Relaxed structures: MgVCo2

One point defect at a time was put into MgVCo2: Mg vacancy; V vacancy; Co-on-V antisite. The perfect cell has 32 atoms. Its lattice was held, and the atoms relaxed.

MgVCo2 (P4/mmm), spin-polarized, relaxed in PBEsol:
{"group": "P4/mmm", "cell": {"a": 2.854, "c": 6.153}, "sites": [["Co", "2h", 0.5, 0.5, 0.29], ["Mg", "1a", 0, 0, 0], ["V", "1b", 0, 0, 0.5]]}

A neutral Mg vacancy in MgVCo2 (P4/mmm), 32-atom cell, spin-polarized, relaxed in r2SCAN (doubtful):
{"group": "I4/mmm", "cell": {"a": 8.182, "c": 12.358}, "sites": [["Co", "16n", 0, 0.2499, 0.3582], ["Co", "16n", 0, 0.2502, 0.1463], ["Mg", "2b", 0, 0, 0.5], ["Mg", "4c", 0, 0.5, 0], ["Mg", "8h", 0.2395, 0.2395, 0], ["V", "4d", 0, 0.5, 0.25], ["V", "4e", 0, 0, 0.2508], ["V", "8f", 0.25, 0.25, 0.25]]}

A neutral Mg vacancy in MgVCo2 (P4/mmm), 32-atom cell, spin-polarized, relaxed in PBEsol:
{"group": "I4/mmm", "cell": {"a": 8.071, "c": 12.306}, "sites": [["Co", "16n", 0, 0.2488, 0.3582], ["Co", "16n", 0, 0.2519, 0.1484], ["Mg", "2b", 0, 0, 0.5], ["Mg", "4c", 0, 0.5, 0], ["Mg", "8h", 0.2361, 0.2361, 0], ["V", "4d", 0, 0.5, 0.25], ["V", "4e", 0, 0, 0.2501], ["V", "8f", 0.25, 0.25, 0.25]]}

A neutral V vacancy in MgVCo2 (P4/mmm), 32-atom cell, spin-polarized, relaxed in r2SCAN (doubtful):
{"group": "I4/mmm", "cell": {"a": 8.182, "c": 12.358}, "sites": [["Co", "16n", 0, 0.249, 0.3941], ["Co", "16n", 0, 0.2517, 0.1059], ["Mg", "4d", 0, 0.5, 0.25], ["Mg", "4e", 0, 0, 0.2486], ["Mg", "8f", 0.25, 0.25, 0.25], ["V", "2b", 0, 0, 0.5], ["V", "4c", 0, 0.5, 0], ["V", "8h", 0.2427, 0.2427, 0]]}

A neutral V vacancy in MgVCo2 (P4/mmm), 32-atom cell, spin-polarized, relaxed in PBEsol:
{"group": "I4/mmm", "cell": {"a": 8.071, "c": 12.306}, "sites": [["Co", "16n", 0, 0.2494, 0.3954], ["Co", "16n", 0, 0.251, 0.1054], ["Mg", "4d", 0, 0.5, 0.25], ["Mg", "4e", 0, 0, 0.2489], ["Mg", "8f", 0.25, 0.25, 0.25], ["V", "2b", 0, 0, 0.5], ["V", "4c", 0, 0.5, 0], ["V", "8h", 0.2421, 0.2421, 0]]}

A neutral Co-on-V antisite in MgVCo2 (P4/mmm), 32-atom cell, spin-polarized, relaxed in r2SCAN (doubtful):
{"group": "I4/mmm", "cell": {"a": 8.182, "c": 12.358}, "sites": [["Co", "2a", 0, 0, 0], ["Co", "16n", 0, 0.2495, 0.1067], ["Co", "16n", 0, 0.2498, 0.394], ["Mg", "4d", 0, 0.5, 0.25], ["Mg", "4e", 0, 0, 0.2505], ["Mg", "8f", 0.25, 0.25, 0.25], ["V", "2b", 0, 0, 0.5], ["V", "4c", 0, 0.5, 0], ["V", "8h", 0.2488, 0.2488, 0]]}

A neutral Co-on-V antisite in MgVCo2 (P4/mmm), 32-atom cell, spin-polarized, relaxed in PBEsol:
{"group": "I4/mmm", "cell": {"a": 8.071, "c": 12.306}, "sites": [["Co", "2a", 0, 0, 0], ["Co", "16n", 0, 0.2494, 0.3949], ["Co", "16n", 0, 0.2555, 0.1073], ["Mg", "4d", 0, 0.5, 0.25], ["Mg", "4e", 0, 0, 0.2474], ["Mg", "8f", 0.25, 0.25, 0.25], ["V", "2b", 0, 0, 0.5], ["V", "4c", 0, 0.5, 0], ["V", "8h", 0.2429, 0.2429, 0]]}
